Crystal record: PdAgSn6 (R-3)

This crystal was modelled from NiAgSn6 (R-3) by replacing Ni by Pd.

Method
r2SCAN: meta-GGA DFT (our DFT code), gave the structure
HSE06: hybrid DFT (our DFT code), relaxed for itself
PBEsol: plane-wave DFT (our DFT code), relaxed for itself
PET-OMat-S: machine-learned potential, relaxed for itself

Computing times, on virtual CPUs of a shared AMD EPYC server
Method | k-points | One run
r2SCAN (our DFT code) | 7×7×7 | 71 s on 1 CPU
r2SCAN (VASP) | 7×7×7 | not given
PBEsol (our DFT code) | 7×7×7 | 51 s on 1 CPU
r2SCAN (our DFT code, second run) | 7×7×7 | 44 s on 1 CPU
HSE06 (our DFT code) | 6×6×6 | 35 s on 8 CPUs
PET-OMat-S | n/a | under 1 s on 1 CPU
One run is the wall time to compute the 8-atom cell from scratch, at fixed geometry with those k-points, plus any analysis of its bands, orbitals and charges, which differs between methods.

HSE06 tends to make a metal's bands too wide and its moments too large, so a GGA is often nearer to measurement. The density of states is a broadened average over interpolated bands, and can be 20% or more from the value at the Fermi level itself.

Structure
data_PdAgSn6
_symmetry_space_group_name_H-M 'R-3'
_symmetry_Int_Tables_number 148
_cell_length_a 6.63
_cell_length_b 6.63
_cell_length_c 15.786
_cell_angle_alpha 90
_cell_angle_beta 90
_cell_angle_gamma 120
loop_
_atom_site_label
_atom_site_fract_x
_atom_site_fract_y
_atom_site_fract_z
Pd1 0 0 0
Ag1 0 0 0.5
Sn1 0.2837 0.019 0.2512

Stability
At 0 K, PBEsol finds no imaginary vibration at the zone centre. In r2SCAN it is unstable against its elements.

Properties
Property | Method and value
Formation energy (eV/atom) | r2SCAN gives 0.028, HSE06 gives −0.028, PBEsol gives −0.101, PET-OMat-S gives −0.089
Volume per atom (Å³) | r2SCAN gives 25.04, HSE06 gives 24.94, PBEsol gives 24.35, PET-OMat-S gives 25.65
Bulk modulus (GPa) | PBEsol gives 64, PET-OMat-S gives 52
Density of states at E_F (states/eV per atom) | r2SCAN gives 0.43, HSE06 gives 0.33, PBEsol gives 0.46
Highest phonon at Γ (cm⁻¹) | PBEsol gives 188, PET-OMat-S gives 164

It has no band gap in r2SCAN. It has none in HSE06 either.